Relaxed structures: Au3Cu

Films of Au3Cu with (311) faces were cut to different thicknesses. Each has the bulk's composition, and bare surfaces. The in-plane lattice was held at the bulk's, and all atoms relaxed.

Au3Cu (Pm-3m), relaxed in PBEsol:
{"group": "Pm-3m", "cell": {"a": 3.975}, "sites": [["Au", "3c", 0, 0.5, 0.5], ["Cu", "1a", 0, 0, 0]]}

The (311) surface of Au3Cu (Pm-3m), 3.6 Å film, relaxed in PBEsol:
12
Lattice="5.6213 0 0 -2.8106 9.3218 0 0 0 15.3969" pbc="T T F"
Au 1.416 3.473 5.566
Au 4.206 3.473 5.566
Cu 0 1.674 6.968
Au 2.811 1.692 7.016
Au 0 4.237 7.698
Cu 2.811 4.237 7.698
Au -1.405 8.898 7.698
Au 1.405 8.898 7.698
Cu 0 6.8 8.429
Au 2.811 6.782 8.381
Au -1.416 5.001 9.831
Au 1.416 5.001 9.831

The (311) surface of Au3Cu (Pm-3m), 3.6 Å film, relaxed in r2SCAN:
12
Lattice="5.6705 0 0 -2.8352 9.4034 0 0 0 15.3969" pbc="T T F"
Au 1.43 3.5 5.562
Au 4.24 3.5 5.562
Cu 0 1.686 6.966
Au 2.835 1.7 7.014
Au 0 4.274 7.698
Cu 2.835 4.274 7.698
Au -1.418 8.976 7.698
Au 1.418 8.976 7.698
Au 2.835 6.849 8.383
Cu 0 6.863 8.431
Au -1.43 5.049 9.835
Au 1.43 5.049 9.835

The (311) surface of Au3Cu (Pm-3m), 4.8 Å film, relaxed in PBEsol:
16
Lattice="5.6213 0 0 -2.8106 9.3218 0 0 0 16.5954" pbc="T T F"
Au 1.42 2.46 6.584
Au 4.201 2.46 6.584
Au 2.811 6.72 6.969
Cu 0 6.949 7.214
Au -1.418 9.103 7.189
Au 1.418 9.103 7.189
Au 0 4.485 7.664
Cu 2.811 4.298 7.885
Cu 0 1.634 8.71
Au 2.811 1.447 8.931
Au -1.418 6.151 9.406
Au 1.418 6.151 9.406
Cu 0 8.305 9.382
Au 2.811 8.534 9.627
Au 1.39 3.473 10.012
Au 4.231 3.473 10.012

The (311) surface of Au3Cu (Pm-3m), 4.8 Å film, relaxed in r2SCAN:
16
Lattice="5.6705 0 0 -2.8352 9.4034 0 0 0 16.5954" pbc="T T F"
Au 1.436 2.49 6.587
Au 4.235 2.49 6.587
Au 2.835 6.779 6.926
Cu 0 7.027 7.205
Au -1.432 9.184 7.184
Au 1.432 9.184 7.184
Au 0 4.554 7.619
Cu 2.835 4.356 7.87
Cu 0 1.628 8.725
Au 2.835 1.43 8.977
Au -1.432 6.204 9.411
Au 1.432 6.204 9.411
Cu 0 8.361 9.39
Au 2.835 8.608 9.669
Au 1.399 3.494 10.008
Au 4.271 3.494 10.008

The (311) surface of Au3Cu (Pm-3m), 6.0 Å film, relaxed in PBEsol:
20
Lattice="5.6213 0 0 -2.8106 9.3218 0 0 0 17.7938" pbc="T T F"
Au 2.811 6.775 6.56
Au 1.383 2.299 6.659
Au 4.239 2.299 6.659
Cu 0 6.987 6.745
Au 0 4.506 7.367
Au -1.422 8.978 7.623
Au 1.422 8.978 7.623
Cu 2.811 4.312 7.71
Cu 0 1.695 8.897
Au 2.811 1.695 8.897
Au -1.405 6.356 8.897
Au 1.405 6.356 8.897
Cu 0 8.399 10.084
Au 1.388 3.733 10.171
Au 4.233 3.733 10.171
Au 2.811 8.206 10.427
Cu 2.811 5.725 11.049
Au 1.383 1.091 11.135
Au 4.239 1.091 11.135
Au 0 5.937 11.234

The (311) surface of Au3Cu (Pm-3m), 7.2 Å film, relaxed in PBEsol:
24
Lattice="5.6213 0 0 -2.8106 9.3218 0 0 0 18.9923" pbc="T T F"
Au 2.811 6.698 6.606
Au 1.399 2.284 6.714
Au 4.222 2.284 6.714
Cu 0 6.914 6.778
Au 0 4.472 7.499
Au -1.406 8.943 7.553
Au 1.406 8.943 7.553
Cu 2.811 4.316 7.733
Cu 0 1.688 8.912
Au 2.811 1.559 8.981
Au -1.4 6.401 9.001
Au 1.4 6.401 9.001
Au 1.4 3.769 9.991
Au 4.222 3.769 9.991
Au 2.811 8.61 10.011
Cu 0 8.481 10.081
Cu 2.811 5.854 11.259
Au 1.406 1.227 11.439
Au 4.215 1.227 11.439
Au 0 5.697 11.493
Cu 0 3.255 12.214
Au -1.399 7.885 12.278
Au 1.399 7.885 12.278
Au 2.811 3.471 12.386

The (311) surface of Au3Cu (Pm-3m), 7.2 Å film, relaxed in r2SCAN:
24
Lattice="5.6705 0 0 -2.8352 9.4034 0 0 0 18.9923" pbc="T T F"
Au 2.835 6.769 6.57
Au 1.414 2.342 6.699
Au 4.257 2.342 6.699
Cu 0 7.007 6.77
Au 0 4.552 7.448
Au -1.422 9.043 7.509
Au 1.422 9.043 7.509
Cu 2.835 4.383 7.722
Cu 0 1.703 8.898
Au 2.835 1.56 8.983
Au -1.412 6.465 9.001
Au 1.412 6.465 9.001
Au 1.412 3.793 9.991
Au 4.258 3.793 9.991
Au 2.835 8.699 10.01
Cu 0 8.555 10.095
Cu 2.835 5.876 11.27
Au 1.422 1.215 11.483
Au 4.249 1.215 11.483
Au 0 5.707 11.544
Cu 0 3.251 12.222
Au -1.414 7.916 12.294
Au 1.414 7.916 12.294
Au 2.835 3.489 12.422
